Relaxed structures: FeAsSe

Films of FeAsSe with (010) faces were cut to different thicknesses. Each has the bulk's composition, and bare surfaces. The in-plane lattice was held at the bulk's, and all atoms relaxed.

FeAsSe (P21/c), relaxed in r2SCAN:
{"group": "P2_1/c", "cell": {"a": 5.896, "b": 5.838, "c": 5.936, "beta": 112.89}, "sites": [["As", "4e", 0.3571, 0.1362, 0.6229], ["Fe", "4e", 0.2242, 0.5003, 0.7091], ["Se", "4e", 0.1558, 0.6313, 0.3217]]}

FeAsSe (P21/c), relaxed in PBEsol:
{"group": "P2_1/c", "cell": {"a": 5.854, "b": 5.781, "c": 5.899, "beta": 113.45}, "sites": [["As", "4e", 0.3581, 0.1389, 0.621], ["Fe", "4e", 0.2232, 0.5001, 0.7072], ["Se", "4e", 0.1552, 0.6338, 0.3208]]}

FeAsSe (P21/c), relaxed in r2SCAN+rVV10:
{"group": "P2_1/c", "cell": {"a": 5.877, "b": 5.82, "c": 5.918, "beta": 113.0}, "sites": [["As", "4e", 0.357, 0.1365, 0.6228], ["Fe", "4e", 0.224, 0.5003, 0.7088], ["Se", "4e", 0.1559, 0.6315, 0.3214]]}

The (010) surface of FeAsSe (P21/c), 5.8 Å film, relaxed in r2SCAN:
12
Lattice="5.9362 0.027 0 -2.3191 5.4214 0 0 0 17.4962" pbc="T T F"
As -0.287 2.12 6.542
Se 2.075 4.541 6.466
Fe 3.739 1.125 7.427
Fe 0.021 4.228 7.428
Se 1.552 0.861 7.956
As 3.752 3.47 7.991
Se 4.52 0.875 9.54
As 0.784 3.457 9.505
Fe 0.771 1.111 10.069
Fe 2.989 4.241 10.069
As 2.681 2.133 10.954
Se -0.893 4.528 11.03

The (010) surface of FeAsSe (P21/c), 5.8 Å film, relaxed in PBEsol:
12
Lattice="5.899 -0.0002 0 -2.3291 5.3704 0 0 0 17.4962" pbc="T T F"
Se 2.034 4.496 6.468
As -0.294 2.093 6.555
Fe 3.695 1.087 7.425
Fe 0.01 4.189 7.429
Se 1.535 0.843 7.989
As 3.73 3.403 8.016
Se 4.484 0.843 9.508
As 0.78 3.403 9.48
Fe 0.745 1.087 10.071
Fe 2.96 4.189 10.067
As 2.656 2.092 10.941
Se -0.916 4.496 11.028

The (010) surface of FeAsSe (P21/c), 5.8 Å film, relaxed in r2SCAN+rVV10:
12
Lattice="5.9178 0.0219 0 -2.3165 5.4015 0 0 0 17.4962" pbc="T T F"
As -0.282 2.107 6.539
Se 2.067 4.52 6.465
Fe 3.723 1.117 7.427
Fe 0.017 4.213 7.428
Se 1.541 0.859 7.961
As 3.738 3.454 7.997
Se 4.5 0.87 9.535
As 0.78 3.443 9.499
Fe 0.764 1.106 10.069
Fe 2.976 4.224 10.068
As 2.677 2.118 10.958
Se -0.892 4.509 11.031

The (010) surface of FeAsSe (P21/c), 8.7 Å film, relaxed in r2SCAN:
18
Lattice="5.9362 0.027 0 -2.3191 5.4214 0 0 0 20.3866" pbc="T T F"
Se 2.053 4.55 6.435
As -0.365 2.186 6.522
Fe 3.71 1.124 7.398
Fe -0.004 4.272 7.402
Se 1.511 0.893 7.956
As 3.71 3.494 7.999
As 0.772 3.494 9.404
Se 4.52 0.851 9.455
Fe 0.705 1.235 10.182
Fe 2.912 4.213 10.205
Se -0.903 4.598 10.932
As 2.845 1.954 10.983
As -0.093 1.955 12.387
Se 2.106 4.555 12.43
Fe 3.621 1.177 12.985
Fe -0.093 4.324 12.989
As 3.982 3.262 13.865
Se 1.564 0.898 13.952

The (010) surface of FeAsSe (P21/c), 8.7 Å film, relaxed in PBEsol:
18
Lattice="5.899 -0.0002 0 -2.3291 5.3704 0 0 0 20.3866" pbc="T T F"
Se 2.01 4.5 6.449
As -0.379 2.163 6.559
Fe 3.665 1.086 7.42
Fe -0.023 4.241 7.422
Se 1.487 0.884 8
As 3.674 3.437 8.04
Se 4.485 0.814 9.448
As 0.765 3.445 9.39
Fe 0.683 1.217 10.185
Fe 2.886 4.154 10.202
Se -0.915 4.556 10.938
As 2.804 1.926 10.996
As -0.104 1.933 12.347
Se 2.083 4.486 12.386
Fe 3.592 1.129 12.965
Fe -0.095 4.284 12.967
As 3.949 3.207 13.828
Se 1.56 0.87 13.938

The (010) surface of FeAsSe (P21/c), 8.7 Å film, relaxed in r2SCAN+rVV10:
18
Lattice="5.9178 0.0219 0 -2.3165 5.4015 0 0 0 20.3866" pbc="T T F"
Se 2.047 4.527 6.439
As -0.355 2.17 6.525
Fe 3.696 1.116 7.402
Fe -0.008 4.256 7.406
Se 1.503 0.889 7.967
As 3.697 3.476 8.008
As 0.766 3.481 9.403
Se 4.502 0.844 9.456
Fe 0.7 1.23 10.183
Fe 2.901 4.194 10.204
Se -0.901 4.579 10.931
As 2.835 1.943 10.983
As -0.096 1.947 12.379
Se 2.099 4.534 12.42
Fe 3.609 1.167 12.981
Fe -0.094 4.308 12.985
Se 1.555 0.897 13.948
As 3.957 3.253 13.861

The (010) surface of FeAsSe (P21/c), 11.6 Å film, relaxed in r2SCAN:
24
Lattice="5.9362 0.027 0 -2.3191 5.4214 0 0 0 23.2771" pbc="T T F"
Se 2.073 4.533 6.422
As -0.312 2.145 6.506
Fe 3.733 1.117 7.38
Fe 0.011 4.251 7.385
Se 1.535 0.878 7.948
As 3.735 3.48 7.985
Se 4.533 0.848 9.435
As 0.772 3.485 9.397
Fe 0.722 1.219 10.176
Fe 2.913 4.212 10.186
Se -0.884 4.579 10.941
As 2.87 1.944 10.982
As -0.098 1.93 12.295
Se 2.084 4.593 12.336
Fe 3.69 1.232 13.101
Fe -0.055 4.199 13.091
Se 1.565 0.835 13.843
As 3.74 3.498 13.88
Se 4.503 0.892 15.329
As 0.767 3.466 15.292
Fe 0.765 1.103 15.897
Fe 2.979 4.265 15.892
As 2.656 2.159 16.771
Se -0.895 4.519 16.855

The (010) surface of FeAsSe (P21/c), 11.6 Å film, relaxed in PBEsol:
24
Lattice="5.899 -0.0002 0 -2.3291 5.3704 0 0 0 23.2771" pbc="T T F"
Se 2.037 4.481 6.452
As -0.329 2.128 6.555
Fe 3.692 1.074 7.413
Fe 0 4.218 7.419
Se 1.517 0.864 8.004
As 3.706 3.418 8.042
Se 4.498 0.811 9.44
As 0.766 3.434 9.401
Fe 0.704 1.195 10.194
Fe 2.891 4.151 10.201
As 2.83 1.913 11.004
Se -0.893 4.533 10.961
As -0.12 1.913 12.273
Se 2.057 4.533 12.317
Fe 3.654 1.195 13.084
Fe -0.059 4.151 13.076
Se 1.549 0.811 13.837
As 3.716 3.434 13.876
As 0.756 3.418 15.236
Se 4.466 0.864 15.273
Fe 0.742 1.075 15.864
Fe 2.949 4.218 15.858
As 2.62 2.128 16.722
Se -0.912 4.481 16.825

The (010) surface of FeAsSe (P21/c), 11.6 Å film, relaxed in r2SCAN+rVV10:
24
Lattice="5.9178 0.0219 0 -2.3165 5.4015 0 0 0 23.2771" pbc="T T F"
Se 2.066 4.51 6.43
As -0.304 2.13 6.512
Fe 3.718 1.109 7.388
Fe 0.006 4.237 7.393
Se 1.527 0.875 7.963
As 3.722 3.463 7.998
Se 4.515 0.842 9.439
As 0.765 3.472 9.401
Fe 0.717 1.214 10.18
Fe 2.901 4.193 10.189
Se -0.883 4.562 10.944
As 2.858 1.934 10.985
As -0.1 1.923 12.292
Se 2.075 4.573 12.333
Fe 3.676 1.225 13.097
Fe -0.058 4.183 13.088
Se 1.556 0.831 13.838
As 3.724 3.483 13.876
Se 4.486 0.886 15.314
As 0.763 3.452 15.279
Fe 0.759 1.098 15.889
Fe 2.965 4.248 15.884
As 2.655 2.141 16.765
Se -0.893 4.499 16.847

The (010) surface of FeAsSe (P21/c), 14.5 Å film, relaxed in r2SCAN:
30
Lattice="5.9362 0.027 0 -2.3191 5.4214 0 0 0 26.1675" pbc="T T F"
Se 2.057 4.544 6.407
As -0.342 2.166 6.494
Fe 3.714 1.126 7.367
Fe -0.005 4.264 7.369
Se 1.516 0.888 7.932
As 3.714 3.491 7.969
Se 4.516 0.86 9.422
As 0.754 3.496 9.381
Fe 0.706 1.231 10.161
Fe 2.895 4.221 10.17
Se -0.903 4.592 10.928
As 2.852 1.954 10.968
As -0.1 1.941 12.29
Se 2.071 4.594 12.317
Fe 3.687 1.231 13.085
Fe -0.07 4.217 13.082
Se 1.546 0.855 13.85
As 3.717 3.508 13.877
Se 4.52 0.856 15.24
As 0.765 3.494 15.199
Fe 0.722 1.227 15.997
Fe 2.911 4.217 16.007
Se -0.899 4.588 16.745
As 2.863 1.952 16.786
As -0.097 1.958 18.198
Se 2.101 4.56 18.235
Fe 3.622 1.184 18.799
Fe -0.097 4.323 18.801
As 3.959 3.283 19.673
Se 1.56 0.904 19.76

The (010) surface of FeAsSe (P21/c), 14.5 Å film, relaxed in PBEsol:
30
Lattice="5.899 -0.0002 0 -2.3291 5.3704 0 0 0 26.1675" pbc="T T F"
Se 2.02 4.493 6.451
As -0.364 2.15 6.56
Fe 3.67 1.084 7.414
Fe -0.018 4.232 7.414
Se 1.494 0.875 8.002
As 3.681 3.431 8.04
Se 4.478 0.825 9.443
As 0.746 3.447 9.398
Fe 0.684 1.209 10.192
Fe 2.868 4.163 10.197
As 2.808 1.925 11.007
Se -0.915 4.548 10.96
As -0.121 1.925 12.285
Se 2.042 4.534 12.31
Fe 3.649 1.195 13.085
Fe -0.08 4.176 13.082
Se 1.528 0.836 13.858
As 3.691 3.445 13.883
Se 4.485 0.822 15.207
As 0.762 3.445 15.161
Fe 0.702 1.208 15.97
Fe 2.885 4.161 15.975
Se -0.908 4.545 16.725
As 2.824 1.924 16.77
As -0.111 1.939 18.128
Se 2.075 4.496 18.166
Fe 3.588 1.138 18.753
Fe -0.1 4.287 18.753
As 3.934 3.22 19.608
Se 1.55 0.877 19.717

The (010) surface of FeAsSe (P21/c), 14.5 Å film, relaxed in r2SCAN+rVV10:
30
Lattice="5.9178 0.0219 0 -2.3165 5.4015 0 0 0 26.1675" pbc="T T F"
Se 2.05 4.52 6.42
As -0.319 2.138 6.503
Fe 3.703 1.119 7.379
Fe -0.01 4.246 7.382
Se 1.511 0.884 7.954
As 3.706 3.472 7.988
Se 4.499 0.853 9.431
As 0.748 3.482 9.39
Fe 0.702 1.225 10.17
Fe 2.884 4.202 10.177
Se -0.902 4.573 10.935
As 2.842 1.943 10.976
As -0.102 1.932 12.291
Se 2.063 4.573 12.318
Fe 3.674 1.223 13.086
Fe -0.073 4.201 13.082
Se 1.538 0.851 13.85
As 3.703 3.491 13.877
Se 4.503 0.85 15.232
As 0.759 3.48 15.191
Fe 0.717 1.221 15.991
Fe 2.9 4.199 15.998
Se -0.898 4.571 16.737
As 2.853 1.941 16.778
As -0.105 1.951 18.179
Se 2.09 4.539 18.214
Fe 3.611 1.178 18.786
Fe -0.101 4.305 18.788
Se 1.551 0.903 19.748
As 3.92 3.286 19.665
